Relaxed structures: BaCaNi2Si2

In BaCaNi2Si2, one Ba atom in 4 was replaced by K or Lu. All runs used one cell of 24 atoms, in which the atoms and the lattice relaxed.

BaCaNi2Si2 (P4mm), relaxed in r2SCAN (our DFT code):
{"group": "P4mm", "cell": {"a": 3.982, "c": 8.806}, "sites": [["Ba", "1a", 0, 0, 0.0029], ["Ca", "1b", 0.5, 0.5, 0.5968], ["Ni", "2c", 0, 0.5, 0.3298], ["Si", "1a", 0, 0, 0.457], ["Si", "1b", 0.5, 0.5, 0.2039]]}

BaCaNi2Si2 (P4mm), relaxed in PBEsol (our DFT code):
{"group": "P4mm", "cell": {"a": 3.966, "c": 8.348}, "sites": [["Ba", "1a", 0, 0, 0.9951], ["Ca", "1b", 0.5, 0.5, 0.6032], ["Ni", "2c", 0, 0.5, 0.3299], ["Si", "1a", 0, 0, 0.4669], ["Si", "1b", 0.5, 0.5, 0.1952]]}

BaCaNi2Si2 (P4mm), relaxed in r2SCAN+SOC (our DFT code):
{"group": "P4mm", "cell": {"a": 3.984, "c": 8.792}, "sites": [["Ba", "1b", 0.5, 0.5, 0.0027], ["Ca", "1a", 0, 0, 0.5968], ["Ni", "2c", 0, 0.5, 0.3298], ["Si", "1a", 0, 0, 0.2039], ["Si", "1b", 0.5, 0.5, 0.4571]]}

BaCaNi2Si2 (P4mm), relaxed in HSE06 (our DFT code):
{"group": "P4mm", "cell": {"a": 4.07, "c": 8.512}, "sites": [["Ba", "1a", 0, 0, 0.0048], ["Ca", "1b", 0.5, 0.5, 0.5962], ["Ni", "2c", 0, 0.5, 0.3297], ["Si", "1a", 0, 0, 0.4484], ["Si", "1b", 0.5, 0.5, 0.2115]]}

K substituting for Ba in BaCaNi2Si2 (P4mm), 1 in 4, relaxed in r2SCAN (our DFT code):
{"group": "I4mm", "cell": {"a": 7.943, "c": 17.688}, "sites": [["Ba", "2a", 0, 0, 0.498], ["Ba", "4b", 0, 0.5, 0.498], ["Ca", "8c", 0.2492, 0.2492, 0.2019], ["K", "2a", 0, 0, 0.0036], ["Ni", "8d", 0, 0.2471, 0.8344], ["Ni", "8d", 0, 0.2521, 0.3354], ["Si", "2a", 0, 0, 0.2733], ["Si", "2a", 0, 0, 0.7684], ["Si", "4b", 0, 0.5, 0.2717], ["Si", "8c", 0.25, 0.25, 0.8976]]}

K substituting for Ba in BaCaNi2Si2 (P4mm), 1 in 4, relaxed in PBEsol (our DFT code):
{"group": "I4mm", "cell": {"a": 7.916, "c": 16.736}, "sites": [["Ba", "2a", 0, 0, 0.5026], ["Ba", "4b", 0, 0.5, 0.0016], ["Ca", "8c", 0.2487, 0.2487, 0.1982], ["K", "2a", 0, 0, 0.0086], ["Ni", "8d", 0, 0.2464, 0.8341], ["Ni", "8d", 0, 0.2524, 0.3356], ["Si", "2a", 0, 0, 0.2694], ["Si", "2a", 0, 0, 0.7622], ["Si", "4b", 0, 0.5, 0.2672], ["Si", "8c", 0.25, 0.25, 0.9018]]}

K substituting for Ba in BaCaNi2Si2 (P4mm), 1 in 4, relaxed in r2SCAN+SOC (our DFT code):
{"group": "I4mm", "cell": {"a": 7.943, "c": 17.683}, "sites": [["Ba", "2a", 0, 0, 0.498], ["Ba", "4b", 0, 0.5, 0.4979], ["Ca", "8c", 0.2493, 0.2493, 0.2019], ["K", "2a", 0, 0, 0.0036], ["Ni", "8d", 0, 0.2472, 0.8344], ["Ni", "8d", 0, 0.2522, 0.3354], ["Si", "2a", 0, 0, 0.2734], ["Si", "2a", 0, 0, 0.7685], ["Si", "4b", 0, 0.5, 0.2717], ["Si", "8c", 0.25, 0.25, 0.3976]]}

K substituting for Ba in BaCaNi2Si2 (P4mm), 1 in 4, relaxed in HSE06 (our DFT code):
{"group": "I4mm", "cell": {"a": 8.032, "c": 17.324}, "sites": [["Ba", "2a", 0, 0, 0.4986], ["Ba", "4b", 0, 0.5, 0.4976], ["Ca", "8c", 0.2462, 0.2462, 0.2014], ["K", "2a", 0, 0, 0.0029], ["Ni", "8d", 0, 0.2428, 0.834], ["Ni", "8d", 0, 0.2618, 0.3365], ["Si", "2a", 0, 0, 0.2828], ["Si", "2a", 0, 0, 0.7674], ["Si", "4b", 0, 0.5, 0.2717], ["Si", "8c", 0.2484, 0.2484, 0.3954]]}

Lu substituting for Ba in BaCaNi2Si2 (P4mm), 1 in 4, relaxed in r2SCAN (our DFT code):
{"group": "I4mm", "cell": {"a": 7.943, "c": 16.531}, "sites": [["Ba", "2a", 0, 0, 0.5055], ["Ba", "4b", 0, 0.5, 0.0109], ["Ca", "8c", 0.2412, 0.2412, 0.1975], ["Lu", "2a", 0, 0, 0.9606], ["Ni", "8d", 0, 0.2487, 0.8333], ["Ni", "8d", 0, 0.2616, 0.3401], ["Si", "2a", 0, 0, 0.2842], ["Si", "2a", 0, 0, 0.7604], ["Si", "4b", 0, 0.5, 0.2609], ["Si", "8c", 0.2463, 0.2463, 0.9054]]}

Lu substituting for Ba in BaCaNi2Si2 (P4mm), 1 in 4, relaxed in PBEsol (our DFT code):
{"group": "I4mm", "cell": {"a": 7.906, "c": 15.885}, "sites": [["Ba", "2a", 0, 0, 0.5088], ["Ba", "4b", 0, 0.5, 0.0128], ["Ca", "8c", 0.2412, 0.2412, 0.194], ["Lu", "2a", 0, 0, 0.9651], ["Ni", "8d", 0, 0.2486, 0.8334], ["Ni", "8d", 0, 0.2605, 0.3403], ["Si", "2a", 0, 0, 0.2797], ["Si", "2a", 0, 0, 0.7564], ["Si", "4b", 0, 0.5, 0.2582], ["Si", "8c", 0.2464, 0.2464, 0.9092]]}

Lu substituting for Ba in BaCaNi2Si2 (P4mm), 1 in 4, relaxed in r2SCAN+SOC (our DFT code):
{"group": "I4mm", "cell": {"a": 7.947, "c": 16.501}, "sites": [["Ba", "2a", 0, 0, 0.5058], ["Ba", "4b", 0, 0.5, 0.0108], ["Ca", "8c", 0.2411, 0.2411, 0.1975], ["Lu", "2a", 0, 0, 0.9603], ["Ni", "8d", 0, 0.2486, 0.8333], ["Ni", "8d", 0, 0.2615, 0.3402], ["Si", "2a", 0, 0, 0.2841], ["Si", "2a", 0, 0, 0.7602], ["Si", "4b", 0, 0.5, 0.2609], ["Si", "8c", 0.2463, 0.2463, 0.9055]]}

Lu substituting for Ba in BaCaNi2Si2 (P4mm), 1 in 4, relaxed in HSE06 (our DFT code):
{"group": "I4mm", "cell": {"a": 7.963, "c": 16.386}, "sites": [["Ba", "2a", 0, 0, 0.5088], ["Ba", "4b", 0, 0.5, 0.0123], ["Ca", "8c", 0.2356, 0.2356, 0.1976], ["Lu", "2a", 0, 0, 0.9617], ["Ni", "8d", 0, 0.2415, 0.8311], ["Ni", "8d", 0, 0.2827, 0.3428], ["Si", "2a", 0, 0, 0.303], ["Si", "2a", 0, 0, 0.7546], ["Si", "4b", 0, 0.5, 0.2552], ["Si", "8c", 0.2486, 0.2486, 0.9027]]}

Lu substituting for Ba in BaCaNi2Si2 (P4mm), 1 in 4, relaxed in vdW-DF (SIESTA) (doubtful: it relaxed to a cell whose proportions differ from the given one's by over 8%):
{"group": "I4mm", "cell": {"a": 8.282, "c": 15.427}, "sites": [["Ba", "2a", 0, 0, 0.513], ["Ba", "4b", 0, 0.5, 0.0137], ["Ca", "8c", 0.2405, 0.2405, 0.1932], ["Lu", "2a", 0, 0, 0.9684], ["Ni", "8d", 0, 0.2476, 0.8329], ["Ni", "8d", 0, 0.2554, 0.3402], ["Si", "2a", 0, 0, 0.2704], ["Si", "2a", 0, 0, 0.7504], ["Si", "4b", 0, 0.5, 0.2571], ["Si", "8c", 0.2453, 0.2453, 0.9126]]}
